Relaxed structures: SmCo2Si2

Films of SmCo2Si2 with (101) faces were cut to different thicknesses. Each has the bulk's composition, and bare surfaces. The in-plane lattice was held at the bulk's, and all atoms relaxed.

SmCo2Si2 (I4/mmm), spin-polarized, relaxed in PBEsol:
{"group": "I4/mmm", "cell": {"a": 3.856, "c": 9.918}, "sites": [["Co", "4d", 0, 0.5, 0.25], ["Si", "4e", 0, 0, 0.3676], ["Sm", "2a", 0, 0, 0]]}

SmCo2Si2 (I4/mmm), spin-polarized, relaxed in r2SCAN:
{"group": "I4/mmm", "cell": {"a": 3.888, "c": 10.076}, "sites": [["Co", "4d", 0, 0.5, 0.25], ["Si", "4e", 0, 0, 0.3641], ["Sm", "2a", 0, 0, 0]]}

The (101) surface of SmCo2Si2 (I4/mmm), 3.6 Å film, spin-polarized, relaxed in PBEsol:
5
Lattice="3.8556 0 0 -1.9278 5.3203 0 0 0 15.6419" pbc="T T F"
Si 0 4.173 6.334
Co 1.928 3.641 7.125
Sm 0 1.397 7.821
Co 0 4.474 8.517
Si 1.928 3.942 9.308

The (101) surface of SmCo2Si2 (I4/mmm), 7.2 Å film, spin-polarized, relaxed in PBEsol:
10
Lattice="3.8556 0 0 -1.9278 5.3203 0 0 0 19.2353" pbc="T T F"
Si 0 4.483 6.509
Co 1.928 3.815 7.158
Sm 0 1.463 7.53
Co 0 4.352 8.786
Si 1.928 3.271 9.277
Si 1.928 0.92 9.958
Co 1.928 5.16 10.449
Sm 0 2.729 11.705
Co 1.928 0.377 12.077
Si 1.928 5.029 12.726

The (101) surface of SmCo2Si2 (I4/mmm), 10.8 Å film, spin-polarized, relaxed in PBEsol:
15
Lattice="3.8556 0 0 -1.9278 5.3203 0 0 0 22.8288" pbc="T T F"
Si 0 4.406 6.463
Co 1.928 3.753 7.113
Sm 0 1.405 7.544
Co 0 4.366 8.756
Si 1.928 3.286 9.233
Si 1.928 0.869 10.076
Co 1.928 5.116 10.519
Sm 0 2.795 11.414
Co 1.928 0.473 12.31
Si 1.928 4.72 12.753
Si 1.928 2.303 13.596
Co 0 1.223 14.073
Sm 0 4.184 15.285
Co 1.928 1.837 15.716
Si 0 1.183 16.365
